Relaxed structures: HfZr2TiO8

One point defect at a time was put into HfZr2TiO8: O vacancy (site 6 of 8); Zr vacancy (site 1 of 2). The perfect cell has 24 atoms. Its lattice was held, and the atoms relaxed.

A neutral O vacancy (site 6 of 8) in HfZr2TiO8 (Pm), 24-atom cell, relaxed in PBEsol (VASP):
23
Lattice="-5.2909 3.4079 -0.6864 5.2909 3.4079 0.6864 4.3663 0 -6.8364" pbc="T T T"
O -1.723 3.408 -5.843
O 1.004 3.408 -5.396
O 3.577 3.408 -5.198
Zr 2.067 1.697 -4.985
Zr 2.067 5.119 -4.985
O 6.27 3.408 -4.708
Zr -0.646 3.408 -4.052
O 0.437 1.707 -3.632
O 0.437 5.109 -3.632
Zr 4.633 3.408 -3.364
O 3.149 1.754 -3.165
O 3.149 5.062 -3.165
O -3.703 3.408 -2.296
O -1.207 3.408 -2.032
O 1.762 3.408 -1.469
Ti 2.55 1.664 -1.195
Ti 2.55 5.152 -1.195
O -1.677 1.617 -0.256
Hf -0.08 3.408 -0.345
O -1.677 5.199 -0.256
O 0.91 1.685 0.012
O 0.91 5.131 0.012
Hf 5.135 3.408 0.298

A neutral Zr vacancy (site 1 of 2) in HfZr2TiO8 (Pm), 24-atom cell, relaxed in PBEsol (VASP):
23
Lattice="-5.2909 3.4079 -0.6864 5.2909 3.4079 0.6864 4.3663 0 -6.8364" pbc="T T T"
O 0.615 2.905 -6.001
O 5.076 5.112 -5.482
O 5.906 3.91 -5.314
O 3.478 0.183 -5.16
O 3.478 3.225 -5.16
Zr 2.199 1.704 -4.93
O 0.372 5.112 -4.178
Zr -0.662 3.421 -4.113
O 0.534 1.704 -3.705
Zr 4.629 3.395 -3.427
O 3.257 5.112 -3.133
O 3.072 1.704 -3.023
O -1.157 3.474 -2.077
O -3.703 3.083 -1.958
O 4.134 3.341 -1.39
Ti 2.799 5.112 -1.406
O 1.588 3.733 -1.272
Ti 2.766 1.704 -1.076
O -1.48 1.704 -0.304
Hf -0.158 3.343 -0.282
O -1.365 5.112 -0.291
O 1.099 1.704 -0.106
Hf 5.133 3.473 0.405
